Relaxed structures: NbNO

The amount of C in NbNO was varied, by putting it in place of one N atom in cells of 24 and 12 atoms. In each cell the atoms and the lattice relaxed.

C substituting for N in NbNO (P21/c), 12.5% C, spin-polarized, relaxed in PBEsol (VASP):
24
Lattice="4.0895 0.0095 5.0732 -4.9627 5.0528 0.0224 -4.9553 -5.0453 -0.0022" pbc="T T T"
N -7.148 1.321 0.122
N -2.183 1.28 0.124
O -5.407 -0.882 0.793
O -0.454 -0.867 0.786
Nb -8.634 0.272 1.126
Nb -3.694 0.266 1.129
Nb -1.7 -2.261 1.437
Nb -1.698 2.759 1.445
O -4.961 -3.402 1.76
O -4.957 1.656 1.783
N -3.211 -1.223 2.439
N -3.18 3.812 2.43
N -2.608 -3.816 2.644
N -2.648 1.238 2.656
O -0.868 -1.621 3.314
O -0.888 3.402 3.336
Nb -4.122 -2.803 3.631
Nb -4.118 2.297 3.66
Nb -2.124 -0.237 3.986
Nb 2.837 -0.244 3.966
O -5.377 0.901 4.315
O -0.424 0.89 4.331
C -3.711 -1.268 4.942
N 1.333 -1.266 4.963

C substituting for N in NbNO (P21/c), 25% C, relaxed in PBEsol (VASP):
12
Lattice="4.9776 -0.0072 0.0126 -0.007 5.0951 0.0237 -0.8498 0.0263 5.0394" pbc="T T T"
N 2.806 1.319 0.119
O 4.516 4.211 0.817
Nb 1.292 0.286 1.109
Nb 3.285 2.786 1.46
O 0.011 1.674 1.755
N 1.747 3.849 2.415
N 2.361 1.231 2.633
O 4.095 3.441 3.325
Nb 0.861 2.276 3.614
Nb 2.877 4.855 3.992
O -0.398 0.92 4.293
C 1.271 3.836 4.922
